Relaxed structures from a DFT study of interstitial Au in BN (P63/mmc)

They can include metastable forms and reference structures, such as a clean host or a free molecule. Learned potentials proposed many of the starting structures, and made any amorphous part.

A periodic cell (AuB48N48, charge +3), relaxed in r2SCAN+rVV10 with forces of up to 0.16 eV/Å left:
97
Lattice="3.7508 -6.4965 6.5286 -7.5016 0 6.5286 -5.001 -8.662 0" pbc="T T T"
B -1.249 -5.052 1.679
N -3.75 -3.61 1.701
N -1.248 -3.602 1.705
B 0.003 -2.906 1.723
N -2.494 -5.772 1.777
B -3.74 -5.047 1.78
B -2.508 -2.893 1.751
B -2.478 -7.207 1.868
N -4.996 -5.767 1.861
N -2.516 -1.449 1.852
N 0.004 -1.431 1.888
B -3.699 -9.379 1.992
N -6.248 -7.933 1.967
B -4.972 -7.182 2.038
B -1.295 -0.74 2.001
N -3.724 -7.93 2.081
N 1.238 -5.044 4.678
B -3.757 -12.266 4.84
B -8.743 -7.936 4.847
N 0 -7.215 4.775
B -0.01 -5.771 4.785
B -6.249 -3.612 4.795
N -5 -2.884 4.837
B -4.981 -1.452 4.77
N -2.499 -11.552 4.882
N -4.998 -11.547 4.935
B -7.502 -10.102 4.948
B -2.497 -10.103 4.949
N -8.755 -9.378 4.873
N -1.244 -9.385 4.919
B -1.248 -7.938 4.909
N -7.5 -7.214 4.924
B -7.5 -5.771 4.887
N -6.249 -5.047 4.898
N -1.249 -5.048 4.913
B -3.747 -3.607 4.929
B -1.25 -3.604 4.941
B -4.998 -10.104 4.988
N -6.249 -9.38 4.973
N -3.746 -9.383 4.989
B -6.25 -7.936 4.98
B -3.742 -7.937 5.002
N -4.996 -7.214 4.986
N -2.492 -7.215 4.989
B -4.996 -5.769 4.962
B -2.5 -5.771 4.965
N -3.748 -5.048 4.969
N -2.501 -2.881 4.957
Au 3.564 -6.55 6.528
B -5.004 -7.219 8.044
N -6.249 -12.274 8.104
B -7.499 -11.549 8.108
B -5.003 -11.55 8.128
N -7.499 -10.107 8.128
N -5.001 -10.11 8.081
B -6.249 -9.384 8.082
B -3.752 -9.388 8.088
N -6.255 -7.94 8.057
N -3.75 -7.943 8.065
N -1.251 -7.942 8.145
B -7.5 -7.217 8.131
B -2.499 -7.218 8.08
N -7.503 -5.771 8.124
N -5.004 -5.773 8.059
N -2.501 -5.773 8.083
B -6.253 -5.051 8.095
B -3.752 -5.051 8.062
B -1.249 -5.052 8.12
N -3.753 -3.607 8.108
N -3.748 -12.273 8.222
N -2.499 -10.11 8.151
B -8.738 -9.382 8.242
B -1.248 -9.386 8.173
B -0.012 -7.219 8.245
N 0.004 -5.777 8.214
N -6.253 -3.601 8.159
B -4.995 -2.888 8.192
B -3.772 -13.701 8.307
B -2.499 -11.544 8.253
N -9.991 -10.107 8.334
N -8.748 -7.939 8.258
N -5.019 -7.226 10.949
B -3.759 -7.974 11.005
B -5.048 -5.765 11.027
B -7.462 -14.421 11.111
N -2.496 -7.221 11.11
N -8.756 -13.722 11.175
N -3.75 -9.39 11.176
B -6.275 -7.952 11.164
N -6.243 -13.709 11.266
B -6.244 -12.263 11.332
B -8.753 -12.25 11.336
B -5.005 -10.11 11.263
N -6.25 -9.384 11.265
N -7.502 -11.553 11.362
N -4.999 -11.547 11.361
B -7.498 -10.103 11.371

A periodic cell (AuB48N48, charge +1), relaxed in r2SCAN+rVV10 with forces of up to 0.16 eV/Å left:
97
Lattice="3.7508 -6.4965 6.5286 -7.5016 0 6.5286 -5.001 -8.662 0" pbc="T T T"
B -2.482 -7.215 1.712
N -2.488 -5.773 1.686
B -3.733 -5.051 1.737
B -1.238 -5.047 1.658
N -4.988 -5.775 1.787
N -3.739 -3.611 1.761
N -1.237 -3.605 1.786
B 0.021 -2.898 1.826
B -3.724 -9.391 1.887
N -3.73 -7.942 1.868
B -4.956 -7.2 1.911
B -2.493 -2.9 1.884
N -6.24 -7.946 2.01
N -2.507 -1.463 2.081
N 0.033 -1.465 2.058
B -1.236 -0.777 2.145
N 1.241 -5.029 4.473
N 0.005 -7.215 4.647
B -0.004 -5.765 4.638
B -3.747 -12.259 4.707
N -2.489 -11.55 4.748
N -1.236 -9.383 4.834
B -1.243 -7.941 4.806
N -1.239 -5.055 4.831
N -4.987 -11.554 4.905
B -2.487 -10.108 4.87
B -8.746 -7.941 4.931
N -2.486 -7.222 4.903
B -7.493 -5.776 4.931
B -2.49 -5.778 4.904
N -6.241 -5.056 4.934
B -6.235 -3.615 4.871
B -1.239 -3.612 4.915
N -4.992 -2.886 4.91
B -4.985 -1.444 4.863
B -7.492 -10.112 5.007
B -4.986 -10.111 4.983
N -8.742 -9.384 4.965
N -6.239 -9.388 5.02
N -3.735 -9.39 4.97
B -6.24 -7.943 5.016
B -3.735 -7.945 4.968
N -7.493 -7.221 4.974
N -4.988 -7.223 4.99
B -4.989 -5.778 4.967
N -3.739 -5.056 4.957
B -3.741 -3.613 4.962
N -2.489 -2.893 4.992
Au 2.511 -6.504 6.524
B -4.985 -7.212 8.038
N -4.989 -5.767 8.039
N -6.238 -12.269 8.143
B -7.489 -11.543 8.094
N -7.489 -10.1 8.096
N -4.987 -10.104 8.111
B -8.738 -9.378 8.148
B -6.239 -9.379 8.082
B -3.737 -9.382 8.116
N -8.74 -7.935 8.146
N -6.237 -7.934 8.061
N -3.734 -7.937 8.08
B -7.49 -7.211 8.084
B -2.483 -7.214 8.127
N -7.493 -5.767 8.086
N -2.484 -5.771 8.097
B -6.243 -5.045 8.076
B -3.735 -5.045 8.053
N -3.739 -3.602 8.069
B -4.987 -2.881 8.145
B -4.992 -11.544 8.176
N -9.99 -10.101 8.225
N -2.487 -10.106 8.178
B -1.237 -9.385 8.236
N -1.236 -7.94 8.242
B -1.24 -5.049 8.195
N -6.24 -3.602 8.158
N -3.74 -12.269 8.286
B -2.487 -11.544 8.26
B -3.771 -13.694 8.424
B 0.001 -7.226 8.422
N 0.005 -5.776 8.376
B -4.99 -5.714 10.914
N -8.72 -13.692 10.983
N -4.989 -7.208 11.04
B -6.271 -7.957 11.132
B -7.479 -14.429 11.168
B -8.735 -12.256 11.177
B -3.708 -7.959 11.152
N -2.481 -7.217 11.212
N -6.244 -13.714 11.347
B -6.239 -12.269 11.346
N -7.487 -11.547 11.294
B -7.494 -10.107 11.311
B -4.988 -10.107 11.309
N -6.24 -9.382 11.252
N -3.734 -9.384 11.285
N -4.99 -11.544 11.395

A periodic cell (AuB48N48, charge -1), relaxed in r2SCAN+rVV10 with forces of up to 0.16 eV/Å left:
97
Lattice="3.7508 -6.4965 6.5286 -7.5016 0 6.5286 -5.001 -8.662 0" pbc="T T T"
B -1.241 -5.044 1.72
N -3.739 -3.606 1.736
B -2.505 -7.22 1.803
N -4.992 -5.769 1.848
N -2.493 -5.774 1.754
B -3.741 -5.049 1.772
N -1.238 -3.604 1.851
B -2.493 -2.878 1.877
B -3.738 -9.39 2.036
N -3.743 -7.933 2.036
B 0.017 -2.883 1.95
N -2.516 -1.45 2.037
B -5.004 -7.202 2.061
B -1.238 -0.713 2.056
N -4.966 -10.133 2.257
N -6.263 -7.897 2.263
N 0.009 -7.214 4.649
B 0.01 -5.769 4.748
N 1.251 -5.051 4.684
B -5.005 -1.427 4.73
N -1.241 -9.378 4.843
B -1.232 -7.932 4.832
B -6.254 -3.593 4.78
N -4.998 -2.874 4.826
B -3.742 -12.285 4.861
N -2.491 -11.554 4.852
B -2.488 -10.11 4.929
N -8.754 -9.374 4.907
B -8.75 -7.93 4.893
B -7.499 -5.763 4.918
B -2.492 -5.77 4.949
N -1.241 -5.051 4.91
N -6.249 -5.038 4.913
B -3.75 -3.599 4.935
N -4.99 -11.555 5.011
B -7.501 -10.096 4.996
B -4.993 -10.107 5.038
N -3.736 -9.384 5.035
B -6.248 -7.932 5.039
B -3.738 -7.937 5.025
N -7.503 -7.205 5.007
N -4.991 -7.211 5.04
N -2.485 -7.214 4.96
B -4.999 -5.766 4.982
N -3.746 -5.045 4.963
B -1.242 -3.608 4.981
N -2.497 -2.881 4.994
N -6.247 -9.379 5.07
Au 3.05 -6.932 6.478
B -6.249 -9.376 8.037
N -6.255 -7.936 7.998
N -3.734 -7.939 7.993
B -2.485 -7.216 8.049
N -4.997 -5.76 8
N -2.486 -5.769 8.039
B -3.744 -5.046 8.035
N -6.243 -12.266 8.117
B -7.498 -11.544 8.085
N -7.502 -10.1 8.08
N -4.993 -10.1 8.066
N -2.486 -10.107 8.121
B -3.737 -9.379 8.057
N -1.231 -7.937 8.134
B -7.502 -7.215 8.085
B -4.993 -7.211 8.055
N -7.497 -5.768 8.133
B -1.233 -5.051 8.143
B -6.243 -5.042 8.116
N -3.749 -3.599 8.074
B -4.991 -11.543 8.15
B -8.753 -9.379 8.182
B -1.236 -9.38 8.169
N -8.757 -7.935 8.178
B -4.997 -2.879 8.212
N -3.745 -12.263 8.291
B -2.491 -11.546 8.263
N -9.998 -10.099 8.319
B 0.013 -7.219 8.336
N 0.014 -5.769 8.31
N -6.246 -3.601 8.252
B -3.74 -13.703 8.472
N -5.032 -7.228 10.544
B -6.245 -7.932 10.944
N -8.73 -13.693 10.986
B -3.777 -7.917 11.014
N -2.473 -7.204 10.982
B -7.483 -14.42 11.057
N -6.247 -9.377 11.116
N -3.745 -9.384 11.122
B -4.993 -5.814 11.077
B -8.743 -12.275 11.221
B -4.993 -10.096 11.188
N -6.241 -13.705 11.275
B -6.244 -12.262 11.301
N -7.492 -11.541 11.277
N -4.995 -11.537 11.343
B -7.492 -10.096 11.27

A periodic cell (AuB48N48, charge -3), relaxed in r2SCAN+rVV10 with forces of up to 0.16 eV/Å left:
97
Lattice="3.7508 -6.4965 6.5286 -7.5016 0 6.5286 -5.001 -8.662 0" pbc="T T T"
B -3.735 -5.038 1.748
N -3.733 -3.597 1.726
B -3.889 -9.419 1.807
B -2.519 -7.223 1.753
N -2.491 -5.764 1.75
N -4.989 -5.747 1.787
B -1.233 -5.037 1.778
N -3.764 -7.922 1.916
N -1.237 -3.592 1.919
B -2.489 -2.872 1.893
B -4.991 -7.185 1.962
N -2.487 -1.443 2.007
N -6.236 -7.903 2.103
B 0.016 -2.853 2.064
B -1.162 -0.744 2.065
N -4.966 -10.132 2.744
B -4.983 -10.107 4.428
B -6.268 -3.585 4.744
B -5.019 -1.416 4.723
B -3.75 -12.298 4.832
N -2.496 -11.549 4.812
N 0.026 -7.204 4.76
B 0.008 -5.765 4.831
N 1.265 -5.083 4.786
N -5.009 -2.867 4.8
N -4.993 -11.575 4.85
B -7.497 -10.08 4.896
B -2.5 -10.093 4.868
N -8.767 -9.364 4.886
N -6.259 -9.369 4.851
N -3.728 -9.368 4.863
N -1.233 -9.372 4.885
B -8.753 -7.923 4.879
B -6.25 -7.945 4.942
B -1.221 -7.925 4.888
B -7.502 -5.761 4.901
N -6.255 -5.032 4.893
B -3.758 -3.588 4.913
B -1.238 -3.598 4.925
N -2.506 -2.872 4.921
B -3.739 -7.945 4.954
N -7.505 -7.201 4.971
N -4.997 -7.207 4.962
N -2.482 -7.207 4.988
B -5.005 -5.767 4.964
B -2.497 -5.764 4.983
N -3.755 -5.037 4.968
N -1.252 -5.046 4.955
Au 3.173 -7.271 6.483
N -6.237 -12.267 8.092
B -7.499 -11.545 8.061
B -4.985 -11.537 8.114
N -7.518 -10.104 8.05
N -4.995 -10.098 8.102
N -2.481 -10.095 8.093
B -8.789 -9.385 8.122
B -6.259 -9.366 8.086
B -3.74 -9.357 8.11
N -8.77 -7.936 8.145
N -1.216 -7.932 8.135
B -2.491 -7.222 8.139
N -2.484 -5.768 8.119
B -1.23 -5.054 8.141
B -3.756 -5.048 8.129
N -3.748 -3.598 8.088
N -3.732 -12.263 8.216
B -2.485 -11.531 8.202
N -10.043 -10.099 8.202
B -1.23 -9.373 8.156
N -6.268 -7.944 8.166
N -3.73 -7.934 8.182
B -7.5 -7.226 8.167
N -7.497 -5.768 8.245
N -4.999 -5.742 8.189
B -6.238 -5.033 8.238
B -5.002 -2.868 8.209
B 0.039 -7.22 8.3
N 0.027 -5.769 8.259
N -6.256 -3.58 8.32
B -3.719 -13.709 8.364
B -5.009 -7.207 8.619
N -5.03 -7.212 10.275
N -3.751 -9.382 11.044
B -3.806 -7.893 10.966
N -2.481 -7.191 10.98
B -7.489 -14.414 11.116
N -8.738 -13.712 11.124
B -6.182 -7.891 11.086
B -4.99 -10.097 11.181
N -6.229 -9.365 11.19
B -4.983 -5.901 11.188
N -6.243 -13.695 11.297
B -8.754 -12.279 11.268
B -6.251 -12.255 11.325
N -7.497 -11.534 11.313
N -4.999 -11.537 11.342
B -7.481 -10.079 11.32

A periodic cell (AuB48N48, charge -2, net moment 1 μB), relaxed in r2SCAN+rVV10 with forces of up to 0.23 eV/Å left:
97
Lattice="3.7508 -6.4965 6.5286 -7.5016 0 6.5286 -5.001 -8.662 0" pbc="T T T"
B -2.5 -7.216 1.704
N -2.487 -5.768 1.712
B -1.232 -5.039 1.712
N -4.986 -5.764 1.798
B -3.736 -5.045 1.75
N -3.734 -3.605 1.777
B -3.737 -9.387 1.911
N -3.746 -7.934 1.867
N -1.235 -3.598 1.856
B -2.493 -2.875 1.941
B 0.026 -2.873 1.896
B -5 -7.202 1.965
B -1.238 -0.705 1.96
N -2.519 -1.456 2.142
N 0.047 -1.455 2.138
N -6.242 -7.888 2.173
N 0.015 -7.201 4.58
N 1.256 -5.05 4.594
B 0.005 -5.764 4.676
B -3.736 -12.286 4.807
N -2.487 -11.548 4.82
N -1.23 -9.373 4.805
B -1.217 -7.923 4.782
B -6.26 -3.587 4.783
B -5.013 -1.423 4.81
B -2.48 -10.101 4.895
N -2.477 -7.21 4.928
B -7.493 -5.766 4.92
B -2.489 -5.765 4.931
N -6.246 -5.035 4.916
N -1.242 -5.043 4.87
N -4.999 -2.872 4.857
N -4.983 -11.554 4.97
B -7.498 -10.095 5.012
B -4.986 -10.105 5.016
N -8.754 -9.372 4.969
N -3.73 -9.379 5.008
B -8.745 -7.929 4.953
B -3.731 -7.931 5.018
N -7.493 -7.208 5.025
N -4.985 -7.207 5.046
B -4.996 -5.763 4.996
N -3.743 -5.041 4.97
B -3.751 -3.594 4.953
B -1.24 -3.604 4.958
N -2.494 -2.88 5.007
N -6.239 -9.379 5.066
B -6.238 -7.931 5.057
Au 2.523 -7.231 6.302
N -6.236 -12.266 8.134
B -7.491 -11.542 8.073
N -7.497 -10.101 8.055
N -4.987 -10.097 8.107
N -2.476 -10.105 8.124
B -8.746 -9.376 8.123
B -6.244 -9.362 8.087
B -3.729 -9.364 8.114
N -8.755 -7.933 8.115
N -6.258 -7.94 8.124
N -3.719 -7.942 8.127
B -7.487 -7.218 8.117
B -2.488 -7.223 8.141
N -2.482 -5.769 8.126
N -4.989 -5.749 8.119
B -6.227 -5.043 8.141
B -3.749 -5.049 8.092
N -3.741 -3.596 8.059
B -4.987 -11.535 8.167
B -2.485 -11.54 8.243
N -9.993 -10.096 8.227
B -1.23 -9.378 8.209
N -1.224 -7.936 8.205
N -7.492 -5.764 8.154
B -1.232 -5.054 8.196
N -6.243 -3.592 8.195
B -4.992 -2.878 8.156
N -3.739 -12.258 8.287
B 0.014 -7.223 8.422
N 0.019 -5.768 8.366
B -3.731 -13.694 8.47
B -4.988 -7.21 8.542
N -4.99 -7.203 10.198
B -6.173 -7.895 10.986
B -3.806 -7.894 10.994
B -4.989 -5.837 10.991
N -8.733 -13.71 11.089
N -6.23 -9.38 11.067
N -3.745 -9.378 11.088
N -2.491 -7.201 11.119
B -7.485 -14.426 11.185
B -7.473 -10.088 11.239
B -4.988 -10.105 11.153
B -8.74 -12.279 11.252
B -6.238 -12.263 11.333
N -7.488 -11.54 11.292
N -4.988 -11.545 11.332
N -6.238 -13.704 11.365

A periodic cell (AuB48N48, charge +2, net moment 1 μB), relaxed in r2SCAN+rVV10 with forces of up to 0.14 eV/Å left:
97
Lattice="3.7508 -6.4965 6.5286 -7.5016 0 6.5286 -5.001 -8.662 0" pbc="T T T"
B -2.482 -7.215 1.722
N -2.486 -5.773 1.699
B -3.732 -5.051 1.741
B -1.237 -5.047 1.664
N -4.987 -5.772 1.795
N -3.74 -3.611 1.752
N -1.235 -3.603 1.783
B 0.024 -2.897 1.814
B -3.72 -9.39 1.883
N -3.73 -7.942 1.872
B -4.951 -7.195 1.92
B -2.494 -2.902 1.865
N -6.237 -7.943 2.003
N -2.505 -1.46 2.045
N 0.029 -1.459 2.032
B -1.238 -0.771 2.144
N 1.242 -5.032 4.507
B -3.75 -12.257 4.727
N 0.003 -7.218 4.666
B -0.005 -5.77 4.659
N -2.49 -11.552 4.757
N -1.238 -9.384 4.839
B -1.246 -7.942 4.819
N -1.235 -5.054 4.845
B -4.986 -1.445 4.85
N -4.988 -11.551 4.913
B -2.489 -10.108 4.876
N -8.745 -9.383 4.949
B -8.743 -7.941 4.919
N -2.488 -7.22 4.914
B -7.49 -5.773 4.927
B -2.489 -5.777 4.917
N -6.239 -5.052 4.934
B -6.232 -3.612 4.865
B -1.239 -3.609 4.924
N -4.988 -2.886 4.902
B -7.495 -10.108 4.999
B -4.988 -10.11 4.983
N -6.24 -9.385 5.003
N -3.735 -9.39 4.969
B -6.241 -7.94 5.009
B -3.738 -7.945 4.974
N -7.493 -7.217 4.964
N -4.988 -7.221 4.992
B -4.988 -5.775 4.971
N -3.736 -5.056 4.965
B -3.739 -3.612 4.961
N -2.488 -2.889 4.989
Au 2.523 -6.5 6.525
B -4.987 -7.216 8.042
N -6.238 -12.27 8.138
B -7.488 -11.545 8.09
N -7.489 -10.102 8.092
N -4.987 -10.104 8.107
B -8.735 -9.379 8.15
B -6.239 -9.381 8.081
B -3.736 -9.383 8.112
N -6.24 -7.935 8.064
N -3.734 -7.938 8.078
B -7.491 -7.213 8.091
B -2.483 -7.215 8.121
N -7.493 -5.768 8.098
N -4.99 -5.771 8.052
N -2.487 -5.773 8.093
B -6.242 -5.046 8.081
B -3.736 -5.047 8.053
N -3.74 -3.604 8.068
B -4.989 -2.885 8.143
B -4.994 -11.544 8.172
N -9.989 -10.102 8.226
N -2.486 -10.108 8.174
B -1.237 -9.385 8.228
N -8.741 -7.936 8.156
N -1.234 -7.939 8.23
B -1.244 -5.049 8.189
N -6.241 -3.605 8.157
N -3.741 -12.269 8.286
B -2.488 -11.545 8.263
B -3.774 -13.691 8.429
B -0.003 -7.22 8.405
N 0.003 -5.773 8.368
B -4.994 -5.723 10.917
N -8.727 -13.698 11.009
N -4.987 -7.214 11.047
B -6.274 -7.96 11.133
B -3.7 -7.964 11.14
B -7.473 -14.429 11.164
B -8.735 -12.257 11.193
N -2.479 -7.214 11.198
N -6.241 -13.712 11.338
B -6.241 -12.267 11.342
N -7.491 -11.546 11.298
B -7.493 -10.107 11.315
B -4.99 -10.11 11.305
N -6.24 -9.383 11.252
N -3.736 -9.387 11.277
N -4.99 -11.547 11.392

A periodic cell (AuB48N48, net moment 1 μB), relaxed in r2SCAN+rVV10 with forces of up to 0.14 eV/Å left:
97
Lattice="3.7508 -6.4965 6.5286 -7.5016 0 6.5286 -5.001 -8.662 0" pbc="T T T"
N -3.773 -7.954 1.04
B -5.014 -7.248 1.343
N -0.018 -1.494 1.294
N -2.502 -5.821 1.448
N -6.255 -7.98 1.464
N -5 -5.817 1.537
B -1.252 -5.096 1.526
B -1.254 -0.766 1.455
B -3.748 -5.095 1.564
N -1.252 -3.653 1.559
B -2.5 -2.93 1.63
N -2.499 -1.485 1.622
N -3.749 -3.656 1.699
Au -3.19 -8.817 3.29
N -8.737 -9.38 4.795
B -8.74 -7.935 4.803
B -6.242 -3.607 4.841
N -4.988 -2.89 4.819
B -4.989 -1.443 4.78
B -7.489 -10.1 4.916
N -7.488 -7.216 4.878
B -7.492 -5.772 4.874
N -6.242 -5.05 4.908
N 1.256 -5.043 4.942
B -3.739 -3.61 4.912
N -2.489 -2.883 4.934
B -3.743 -12.263 5.042
B -6.245 -7.934 5.05
B -4.997 -5.772 5.044
B 0.008 -5.766 5.033
N -3.742 -5.052 5.034
B -1.241 -3.605 5.017
N -4.995 -11.543 5.102
N -2.493 -11.54 5.088
N -6.242 -9.381 5.074
N 0.011 -7.21 5.104
N -1.244 -5.049 5.059
N -5.006 -7.206 5.205
B -2.492 -5.769 5.166
B -5.006 -10.109 5.254
B -2.492 -10.105 5.298
N -1.222 -9.379 5.332
B -3.754 -7.93 5.349
B -1.226 -7.926 5.307
N -2.481 -7.196 5.409
N -3.768 -9.402 5.562
N -9.988 -10.169 7.663
B -11.264 -9.432 7.709
B -8.738 -9.433 7.814
N -8.738 -7.98 7.78
B -10.001 -7.251 7.774
B -4.998 -2.934 7.921
B -7.503 -7.263 8.02
N -6.252 -3.648 8.01
B -7.507 -2.93 7.974
B -7.506 -11.591 8.131
N -7.506 -10.147 8.053
N -7.505 -5.819 8.077
B -6.256 -5.091 8.118
N -3.756 -3.65 8.093
B -3.75 -13.757 8.156
N -6.257 -12.309 8.233
N -3.751 -12.314 8.226
B -2.497 -11.594 8.219
B -6.259 -9.425 8.192
N -6.259 -7.981 8.182
B 0.002 -7.261 8.236
N -5.007 -5.811 8.211
N 0 -5.816 8.227
B -3.754 -5.092 8.209
B -5.004 -11.591 8.265
N -2.5 -10.153 8.325
N -5.012 -10.148 8.307
B -3.755 -9.428 8.324
B -1.249 -9.427 8.294
N -3.759 -7.981 8.336
N -1.251 -7.981 8.311
B -5.008 -7.257 8.258
B -2.506 -7.259 8.316
N -2.503 -5.813 8.28
B -1.252 -5.092 8.252
B -7.496 -14.429 11.299
N -8.749 -13.701 11.335
N -6.242 -13.707 11.297
B -3.744 -7.935 11.33
N -2.491 -7.214 11.282
B -6.247 -12.263 11.369
N -4.993 -11.544 11.382
B -4.996 -10.1 11.405
N -3.744 -9.38 11.354
N -4.997 -7.211 11.375
B -4.997 -5.765 11.386
B -8.749 -12.26 11.461
N -7.496 -11.538 11.461
N -6.244 -9.377 11.501
B -6.244 -7.933 11.503
B -7.494 -10.098 11.607

A periodic cell (AuB48N48, charge -1), relaxed in r2SCAN+rVV10 with forces of up to 0.25 eV/Å left:
97
Lattice="3.7508 -6.4965 6.5286 -7.5016 0 6.5286 -5.001 -8.662 0" pbc="T T T"
B -3.719 -9.367 1.592
N -3.726 -7.913 1.631
B -2.462 -7.194 1.634
B -1.223 -5.025 1.619
B 0.023 -2.861 1.576
N 0.014 -1.419 1.569
N -6.224 -7.915 1.686
B -4.967 -7.194 1.694
N -2.476 -5.74 1.658
N -1.23 -3.58 1.669
B -1.227 -0.699 1.677
N -4.969 -5.748 1.823
N -2.477 -1.418 1.825
B -3.712 -5.031 1.856
B -2.465 -2.864 1.863
N -3.701 -3.595 2.075
N -1.27 -9.378 3.753
B -2.483 -10.082 4.459
B -1.271 -7.992 4.498
N -2.518 -11.555 4.554
N -3.775 -9.376 4.582
N -2.53 -7.218 4.609
N -0.012 -7.218 4.575
B -3.763 -12.266 4.714
B -3.779 -7.936 4.668
B -0.022 -5.786 4.728
N -5.016 -11.548 4.807
B -5.008 -10.101 4.778
B -2.52 -5.791 4.808
N -1.27 -5.058 4.829
N 1.23 -5.054 4.758
N -6.263 -9.383 4.916
B -6.274 -7.939 4.918
N -5.025 -7.218 4.851
B -7.532 -5.77 4.944
B -5.024 -5.778 4.938
B -1.265 -3.613 4.897
B -7.516 -10.103 5.007
N -8.77 -9.381 5.031
B -8.778 -7.937 4.987
N -7.526 -7.215 4.961
N -6.276 -5.052 4.983
N -3.769 -5.061 4.953
B -6.28 -3.607 5.004
B -3.766 -3.615 5.019
N -2.515 -2.889 5.004
B -5.02 -1.442 5.045
N -5.022 -2.89 5.051
Au -1.26 -9.386 6.326
N -6.232 -3.587 8.045
N -6.211 -12.251 8.13
B -7.466 -11.512 8.142
N -6.218 -7.915 8.139
B -7.486 -7.198 8.121
N -4.97 -5.753 8.121
N -7.477 -5.746 8.066
B -6.226 -5.028 8.068
N -3.722 -3.583 8.12
B -4.98 -2.85 8.096
B -3.719 -13.691 8.247
B -4.966 -11.525 8.195
N -9.993 -10.089 8.15
N -7.457 -10.089 8.188
N -4.958 -10.083 8.191
B -6.228 -9.367 8.161
N -8.726 -7.898 8.18
B -4.97 -7.199 8.181
B -3.723 -5.021 8.156
B -1.219 -5.025 8.226
N -3.715 -12.247 8.269
N -3.716 -7.917 8.33
N 0.03 -5.751 8.29
N -2.471 -5.75 8.259
B -2.471 -11.53 8.416
B -3.726 -9.363 8.378
B -2.47 -7.184 8.403
B 0.027 -7.188 8.431
N -2.487 -10.091 8.607
B -8.732 -9.362 8.588
B -1.217 -9.361 8.635
N -1.224 -7.898 8.626
B -7.569 -10.077 11.024
N -7.528 -11.553 11.117
N -6.268 -9.376 11.128
B -8.773 -12.277 11.16
B -6.265 -7.937 11.171
N -8.772 -13.715 11.324
B -6.288 -12.261 11.319
B -5.039 -10.098 11.334
N -5.02 -7.215 11.335
B -5.021 -5.773 11.319
B -7.526 -14.434 11.436
N -6.278 -13.708 11.441
N -5.031 -11.544 11.386
B -3.776 -7.937 11.449
N -3.782 -9.381 11.468
N -2.523 -7.216 11.519

A periodic cell (AuB48N48, charge -1), relaxed in r2SCAN+rVV10 with forces of up to 0.25 eV/Å left:
97
Lattice="3.7508 -6.4965 6.5286 -7.5016 0 6.5286 -5.001 -8.662 0" pbc="T T T"
N -2.472 -5.774 1.449
B -3.72 -9.386 1.543
N -3.726 -7.943 1.491
B -4.977 -7.218 1.518
B -2.471 -7.218 1.495
N -4.98 -5.773 1.503
B -1.218 -5.055 1.497
B -3.724 -5.049 1.497
N -3.727 -3.601 1.521
N -1.22 -3.607 1.484
B -2.473 -2.885 1.537
N 0.028 -1.447 1.548
N -6.23 -7.941 1.595
B 0.033 -2.892 1.551
N -2.475 -1.442 1.631
B -1.224 -0.723 1.587
N -2.502 -7.23 4.271
N -3.8 -4.991 4.303
N -1.212 -4.995 4.296
B -3.742 -7.911 4.51
B -1.267 -7.913 4.538
B -2.506 -5.741 4.538
B -1.245 -3.583 4.536
N -5.001 -7.181 4.608
N -0.01 -7.181 4.647
B -5.007 -5.725 4.551
B -0.005 -5.725 4.572
B -3.77 -3.582 4.576
N -2.506 -2.859 4.636
N -5.004 -11.514 4.711
B -5.004 -10.072 4.742
N -3.755 -9.352 4.69
N -1.254 -9.353 4.739
B -3.759 -12.236 4.81
B -7.504 -10.086 4.808
B -2.507 -10.071 4.778
N -6.254 -9.35 4.792
B -6.242 -7.901 4.786
N -6.26 -5.019 4.77
N 1.244 -5.018 4.806
N -5.007 -2.856 4.817
N -2.509 -11.512 4.904
N -8.751 -9.359 4.944
N -7.497 -7.187 4.911
B -7.502 -5.742 4.895
B -6.256 -3.578 4.853
B -8.748 -7.912 4.987
B -5.005 -1.419 4.955
Au -2.487 -5.761 6.613
N -8.717 -7.947 8.037
B -2.477 -11.548 8.137
N -9.971 -10.111 8.141
B -8.719 -9.388 8.134
B -7.467 -7.222 8.093
N -7.463 -5.779 8.06
N -3.727 -12.274 8.231
N -7.472 -10.111 8.237
N -2.473 -10.103 8.203
B -6.221 -9.388 8.232
B -1.221 -9.376 8.215
N -6.218 -7.944 8.202
B -6.214 -5.061 8.217
N -6.218 -3.615 8.174
B -3.729 -13.72 8.264
B -4.978 -11.555 8.325
N -4.972 -10.11 8.269
B -3.721 -9.381 8.305
B -4.966 -2.893 8.26
B -7.473 -11.548 8.417
N -1.213 -7.948 8.432
B -4.975 -7.224 8.38
B 0.034 -7.223 8.359
N -4.982 -5.781 8.443
N -6.222 -12.266 8.506
N -3.728 -7.949 8.473
N 0.038 -5.781 8.468
N -3.726 -3.602 8.478
B -2.469 -7.212 8.565
B -3.714 -5.061 8.569
B -1.226 -5.061 8.603
N -2.47 -5.781 8.989
B -7.512 -10.072 11.409
N -6.262 -9.346 11.428
B -6.272 -7.898 11.373
B -8.762 -12.238 11.513
B -6.254 -12.241 11.541
N -7.508 -11.516 11.51
N -5.003 -11.515 11.497
B -5.01 -10.071 11.477
N -3.757 -9.353 11.488
B -3.76 -7.908 11.531
N -5.015 -7.184 11.487
B -5.014 -5.738 11.478
B -7.507 -14.408 11.565
N -8.764 -13.681 11.58
N -6.248 -13.684 11.587
N -2.505 -7.195 11.591
